Relaxed structures: Pd

One point defect at a time was put into pure Pd: Pd vacancy; H interstitial; O interstitial. The perfect cell has 27 atoms. Its lattice was held, and the atoms relaxed.

A neutral H interstitial in Pd (Fm-3m), 27-atom cell, relaxed in PBE (Quantum ESPRESSO):
{"group": "Fm-3m", "cell": {"a": 11.842}, "sites": [["H", "4b", 0, 0, 0.5], ["Pd", "4a", 0, 0, 0], ["Pd", "24e", 0, 0, 0.3316], ["Pd", "32f", 0.167, 0.167, 0.333], ["Pd", "48h", 0, 0.1667, 0.1667]]}

A neutral O interstitial in Pd (Fm-3m), 27-atom cell, relaxed in PBE (Quantum ESPRESSO):
{"group": "F-43m", "cell": {"a": 11.842}, "sites": [["O", "4d", 0.25, 0.25, 0.75], ["Pd", "4b", 0, 0, 0.5], ["Pd", "16e", 0.1558, 0.1558, 0.8442], ["Pd", "16e", 0.1669, 0.1669, 0.1669], ["Pd", "24f", 0, 0, 0.166], ["Pd", "48h", 0.0007, 0.1663, 0.3337]]}
